Computed properties of WPo3Se8 (R-3m)

This crystal was built from TeSe2 (R-3m) by replacing 25% of the Te by W in an ordered pattern, then replacing Te by Po.

Method
The geometry is from r2SCAN+rVV10 (VASP, 450 eV cutoff) under symmetry constraints. Single-point runs followed with the hybrid HSE06 (VASP).

Computing times, on virtual CPUs of a shared AMD EPYC server
Method | k-points | One run
r2SCAN+rVV10 (VASP) | 5×5×5 | 3.3 min on 4 CPUs
rMS-RPBEl (VASP) | 5×5×5 | 3.9 min on 2 CPUs
HSE06 (VASP) | 6×6×6 | 43 min on 16 CPUs
One run is the wall time to compute the 12-atom cell from scratch, at fixed geometry with those k-points, plus any analysis of its bands, orbitals and charges, which differs between methods. HSE06 (VASP) takes its exact exchange from every second k-point along each axis.

Spin-orbit coupling splits the 6p bands of Po by 2 eV or more, so the gaps, masses and densities of states of a method without it are rough. HSE06 tends to make a metal's bands too wide and its moments too large, so a GGA is often nearer to measurement. The density of states is a broadened average over interpolated bands, and can be 20% or more from the value at the Fermi level itself. A review of the runs doubts the density of states, as the average over energy may be far from the value at the Fermi level itself, and can even change the other way.

Structure
data_WPo3Se8
_symmetry_space_group_name_H-M 'R-3m'
_symmetry_Int_Tables_number 166
_cell_length_a 8.059
_cell_length_b 8.059
_cell_length_c 18.354
_cell_angle_alpha 90
_cell_angle_beta 90
_cell_angle_gamma 120
loop_
_atom_site_label
_atom_site_fract_x
_atom_site_fract_y
_atom_site_fract_z
Se1 0.1474 0.2949 0.0815
Se2 0 0 0.2419
W1 0 0 0
Po1 0 0.5 0

Properties
Formation energy (eV/atom): r2SCAN+rVV10 gives −0.107
Volume per atom (Å³): r2SCAN+rVV10 gives 28.68
Density of states within 0.4 eV of E_F (states/eV per atom): r2SCAN+rVV10 gives 0.36, HSE06 gives 0.24

It has no band gap in r2SCAN+rVV10. It has none in HSE06 either.